Trigonal Au2PbSnO4 from first principles

Au2PbSnO4 was built from Ag2PbSnO4 (P-3m1; itself made from ScAgO2 by substitution) by replacing Ag by Au.

Method
We optimised the atoms and lattice with plane-wave PBE in VASP, keeping the symmetry. For comparison we relaxed it with the machine-learned potential MACE-MPA-0.

Computing times, on virtual CPUs of a shared server
Method | k-points | One run
PBE (VASP) | 12×12×3 | 3.3 min on 1 CPU
r2SCAN (VASP) | 12×12×3 | 10 min on 1 CPU
MACE-MPA-0 | n/a | under 1 s on 1 CPU
One run is the wall time to compute the 8-atom cell from scratch, at fixed geometry with those k-points, plus any analysis of its bands, orbitals and charges, which differs between methods.

A machine-learned potential finds that this structure, once disturbed, distorts and gains at least 56 meV per atom. The density of states is a broadened average over interpolated bands, and can be 20% or more from the value at the Fermi level itself. The k-mesh alone can make changes of about 3% in the density of states, so its trend here is hardly resolved.

Structure
data_Au2PbSnO4
_symmetry_space_group_name_H-M 'P-3m1'
_symmetry_Int_Tables_number 164
_cell_length_a 3.615
_cell_length_b 3.615
_cell_length_c 12.504
_cell_angle_alpha 90
_cell_angle_beta 90
_cell_angle_gamma 120
loop_
_atom_site_label
_atom_site_fract_x
_atom_site_fract_y
_atom_site_fract_z
O1 0.3333 0.6667 0.4025
O2 0.3333 0.6667 0.0779
Au1 0.3333 0.6667 0.2427
Sn1 0 0 0
Pb1 0 0 0.5

Properties
Property | PBE | MACE-MPA-0
Formation energy (eV/atom) | −0.694 | −0.840
Volume per atom (Å³) | 17.69 | 17.15
Bulk modulus (GPa) | n/a | 66
Density of states at E_F (states/eV per atom) | 0.36 | n/a

It has no band gap in PBE.

Stability
At 0 K, MACE-MPA-0 finds it unstable, with imaginary vibration in a supercell of 32 atoms (down to 191i cm⁻¹).